Relaxed structures: Mg9InGa2

In Mg9InGa2, one Ga atom in 8 was replaced by Si or Ge. All runs used one cell of 48 atoms, in which the atoms and the lattice relaxed.

Mg9InGa2 (P4/mmm), relaxed in r2SCAN:
{"group": "P4/mmm", "cell": {"a": 4.381, "c": 13.009}, "sites": [["Ga", "2h", 0.5, 0.5, 0.3363], ["In", "1c", 0.5, 0.5, 0], ["Mg", "1a", 0, 0, 0], ["Mg", "2e", 0, 0.5, 0.5], ["Mg", "2g", 0, 0, 0.3373], ["Mg", "4i", 0, 0.5, 0.175]]}

Mg9InGa2 (P4/mmm), relaxed in PBEsol:
{"group": "P4/mmm", "cell": {"a": 4.374, "c": 13.022}, "sites": [["Ga", "2h", 0.5, 0.5, 0.3361], ["In", "1c", 0.5, 0.5, 0], ["Mg", "1a", 0, 0, 0], ["Mg", "2e", 0, 0.5, 0.5], ["Mg", "2g", 0, 0, 0.3369], ["Mg", "4i", 0, 0.5, 0.1743]]}

Mg9InGa2 (P4/mmm), relaxed in r2SCAN+D3(BJ)-ATM:
{"group": "P4/mmm", "cell": {"a": 4.355, "c": 12.925}, "sites": [["Ga", "2h", 0.5, 0.5, 0.3365], ["In", "1c", 0.5, 0.5, 0], ["Mg", "1a", 0, 0, 0], ["Mg", "2e", 0, 0.5, 0.5], ["Mg", "2g", 0, 0, 0.3374], ["Mg", "4i", 0, 0.5, 0.175]]}

Mg9InGa2 (P4/mmm), relaxed in HSE06:
{"group": "P4/mmm", "cell": {"a": 4.406, "c": 13.103}, "sites": [["Ga", "2h", 0.5, 0.5, 0.336], ["In", "1c", 0.5, 0.5, 0], ["Mg", "1a", 0, 0, 0], ["Mg", "2e", 0, 0.5, 0.5], ["Mg", "2g", 0, 0, 0.337], ["Mg", "4i", 0, 0.5, 0.1745]]}

Si substituting for Ga in Mg9InGa2 (P4/mmm), 1 in 8, relaxed in r2SCAN:
{"group": "I4mm", "cell": {"a": 8.755, "c": 25.959}, "sites": [["Ga", "2a", 0, 0, 0.0813], ["Ga", "2a", 0, 0, 0.5816], ["Ga", "2a", 0, 0, 0.9184], ["Ga", "4b", 0, 0.5, 0.0817], ["Ga", "4b", 0, 0.5, 0.4183], ["In", "2a", 0, 0, 0.2501], ["In", "2a", 0, 0, 0.7505], ["In", "4b", 0, 0.5, 0.2499], ["Mg", "8c", 0.2486, 0.2486, 0.5811], ["Mg", "8c", 0.2491, 0.2491, 0.9187], ["Mg", "8c", 0.2495, 0.2495, 0.2502], ["Mg", "8d", 0, 0.2482, 0.499], ["Mg", "8d", 0, 0.2484, 0.3384], ["Mg", "8d", 0, 0.2496, 0.6629], ["Mg", "8d", 0, 0.2498, 0.1621], ["Mg", "8d", 0, 0.2504, 0.8373], ["Mg", "8d", 0, 0.2505, 0.0003], ["Si", "2a", 0, 0, 0.4181]]}

Si substituting for Ga in Mg9InGa2 (P4/mmm), 1 in 8, relaxed in PBEsol:
{"group": "I4mm", "cell": {"a": 8.744, "c": 25.95}, "sites": [["Ga", "2a", 0, 0, 0.0813], ["Ga", "2a", 0, 0, 0.5819], ["Ga", "2a", 0, 0, 0.9184], ["Ga", "4b", 0, 0.5, 0.0818], ["Ga", "4b", 0, 0.5, 0.4182], ["In", "2a", 0, 0, 0.25], ["In", "2a", 0, 0, 0.7504], ["In", "4b", 0, 0.5, 0.25], ["Mg", "8c", 0.2491, 0.2491, 0.5812], ["Mg", "8c", 0.2496, 0.2496, 0.2502], ["Mg", "8c", 0.2499, 0.2499, 0.4186], ["Mg", "8d", 0, 0.2479, 0.4991], ["Mg", "8d", 0, 0.248, 0.338], ["Mg", "8d", 0, 0.2496, 0.6631], ["Mg", "8d", 0, 0.2497, 0.1624], ["Mg", "8d", 0, 0.2505, 0.8373], ["Mg", "8d", 0, 0.2506, 0.0001], ["Si", "2a", 0, 0, 0.4181]]}

Si substituting for Ga in Mg9InGa2 (P4/mmm), 1 in 8, relaxed in r2SCAN+D3(BJ)-ATM:
{"group": "I4mm", "cell": {"a": 8.701, "c": 25.801}, "sites": [["Ga", "2a", 0, 0, 0.0814], ["Ga", "2a", 0, 0, 0.5815], ["Ga", "2a", 0, 0, 0.9183], ["Ga", "4b", 0, 0.5, 0.0817], ["Ga", "4b", 0, 0.5, 0.4183], ["In", "2a", 0, 0, 0.2501], ["In", "2a", 0, 0, 0.7505], ["In", "4b", 0, 0.5, 0.2499], ["Mg", "8c", 0.2488, 0.2488, 0.5811], ["Mg", "8c", 0.2493, 0.2493, 0.9187], ["Mg", "8c", 0.2495, 0.2495, 0.2502], ["Mg", "8d", 0, 0.2483, 0.4991], ["Mg", "8d", 0, 0.2484, 0.3383], ["Mg", "8d", 0, 0.2496, 0.6629], ["Mg", "8d", 0, 0.2498, 0.1621], ["Mg", "8d", 0, 0.2504, 0.0003], ["Mg", "8d", 0, 0.2505, 0.8374], ["Si", "2a", 0, 0, 0.4181]]}

Si substituting for Ga in Mg9InGa2 (P4/mmm), 1 in 8, relaxed in HSE06:
{"group": "I4mm", "cell": {"a": 8.802, "c": 26.13}, "sites": [["Ga", "2a", 0, 0, 0.0814], ["Ga", "2a", 0, 0, 0.5817], ["Ga", "2a", 0, 0, 0.9181], ["Ga", "4b", 0, 0.5, 0.0818], ["Ga", "4b", 0, 0.5, 0.4183], ["In", "2a", 0, 0, 0.2501], ["In", "2a", 0, 0, 0.7507], ["In", "4b", 0, 0.5, 0.2499], ["Mg", "8c", 0.2486, 0.2486, 0.5811], ["Mg", "8c", 0.2493, 0.2493, 0.9186], ["Mg", "8c", 0.2494, 0.2494, 0.2503], ["Mg", "8d", 0, 0.2475, 0.4987], ["Mg", "8d", 0, 0.2477, 0.3385], ["Mg", "8d", 0, 0.2494, 0.6632], ["Mg", "8d", 0, 0.2496, 0.1622], ["Mg", "8d", 0, 0.2504, 0.0003], ["Mg", "8d", 0, 0.2507, 0.8372], ["Si", "2a", 0, 0, 0.4179]]}

Ge substituting for Ga in Mg9InGa2 (P4/mmm), 1 in 8, relaxed in r2SCAN:
{"group": "I4mm", "cell": {"a": 8.764, "c": 25.972}, "sites": [["Ga", "2a", 0, 0, 0.0816], ["Ga", "2a", 0, 0, 0.5815], ["Ga", "2a", 0, 0, 0.9184], ["Ga", "4b", 0, 0.5, 0.0818], ["Ga", "4b", 0, 0.5, 0.4183], ["Ge", "2a", 0, 0, 0.4182], ["In", "2a", 0, 0, 0.2502], ["In", "2a", 0, 0, 0.7502], ["In", "4b", 0, 0.5, 0.2498], ["Mg", "8c", 0.2479, 0.2479, 0.9187], ["Mg", "8c", 0.2487, 0.2487, 0.5812], ["Mg", "8c", 0.2495, 0.2495, 0.2501], ["Mg", "8d", 0, 0.2497, 0.6628], ["Mg", "8d", 0, 0.2497, 0.4994], ["Mg", "8d", 0, 0.2498, 0.3379], ["Mg", "8d", 0, 0.2498, 0.1621], ["Mg", "8d", 0, 0.2501, 0.8371], ["Mg", "8d", 0, 0.2502, 0.0005]]}

Ge substituting for Ga in Mg9InGa2 (P4/mmm), 1 in 8, relaxed in PBEsol:
{"group": "I4mm", "cell": {"a": 8.754, "c": 25.974}, "sites": [["Ga", "2a", 0, 0, 0.0816], ["Ga", "2a", 0, 0, 0.5817], ["Ga", "2a", 0, 0, 0.9183], ["Ga", "4b", 0, 0.5, 0.0819], ["Ga", "4b", 0, 0.5, 0.4183], ["Ge", "2a", 0, 0, 0.4182], ["In", "2a", 0, 0, 0.2501], ["In", "2a", 0, 0, 0.7502], ["In", "4b", 0, 0.5, 0.2497], ["Mg", "8c", 0.2489, 0.2489, 0.9186], ["Mg", "8c", 0.2493, 0.2493, 0.5814], ["Mg", "8c", 0.2498, 0.2498, 0.2501], ["Mg", "8d", 0, 0.2496, 0.4996], ["Mg", "8d", 0, 0.2497, 0.663], ["Mg", "8d", 0, 0.2497, 0.3375], ["Mg", "8d", 0, 0.2497, 0.1625], ["Mg", "8d", 0, 0.2502, 0.8371], ["Mg", "8d", 0, 0.2502, 0.0003]]}

Ge substituting for Ga in Mg9InGa2 (P4/mmm), 1 in 8, relaxed in r2SCAN+D3(BJ)-ATM:
{"group": "I4mm", "cell": {"a": 8.711, "c": 25.81}, "sites": [["Ga", "2a", 0, 0, 0.0816], ["Ga", "2a", 0, 0, 0.5815], ["Ga", "2a", 0, 0, 0.9184], ["Ga", "4b", 0, 0.5, 0.0818], ["Ga", "4b", 0, 0.5, 0.4183], ["Ge", "2a", 0, 0, 0.4182], ["In", "2a", 0, 0, 0.2502], ["In", "2a", 0, 0, 0.7502], ["In", "4b", 0, 0.5, 0.2498], ["Mg", "8c", 0.248, 0.248, 0.9187], ["Mg", "8c", 0.249, 0.249, 0.5812], ["Mg", "8c", 0.2496, 0.2496, 0.2501], ["Mg", "8d", 0, 0.2497, 0.6628], ["Mg", "8d", 0, 0.2498, 0.4995], ["Mg", "8d", 0, 0.2498, 0.3379], ["Mg", "8d", 0, 0.2498, 0.1622], ["Mg", "8d", 0, 0.2501, 0.0005], ["Mg", "8d", 0, 0.2501, 0.8372]]}

Ge substituting for Ga in Mg9InGa2 (P4/mmm), 1 in 8, relaxed in HSE06:
{"group": "I4mm", "cell": {"a": 8.814, "c": 26.139}, "sites": [["Ga", "2a", 0, 0, 0.0816], ["Ga", "2a", 0, 0, 0.5816], ["Ga", "2a", 0, 0, 0.9183], ["Ga", "4b", 0, 0.5, 0.0819], ["Ga", "4b", 0, 0.5, 0.4182], ["Ge", "2a", 0, 0, 0.4181], ["In", "2a", 0, 0, 0.2502], ["In", "2a", 0, 0, 0.7503], ["In", "4b", 0, 0.5, 0.2498], ["Mg", "8c", 0.2482, 0.2482, 0.9186], ["Mg", "8c", 0.249, 0.249, 0.5813], ["Mg", "8c", 0.2496, 0.2496, 0.2501], ["Mg", "8d", 0, 0.2493, 0.4993], ["Mg", "8d", 0, 0.2494, 0.3379], ["Mg", "8d", 0, 0.2496, 0.6631], ["Mg", "8d", 0, 0.2497, 0.1623], ["Mg", "8d", 0, 0.2501, 0.0005], ["Mg", "8d", 0, 0.2502, 0.837]]}
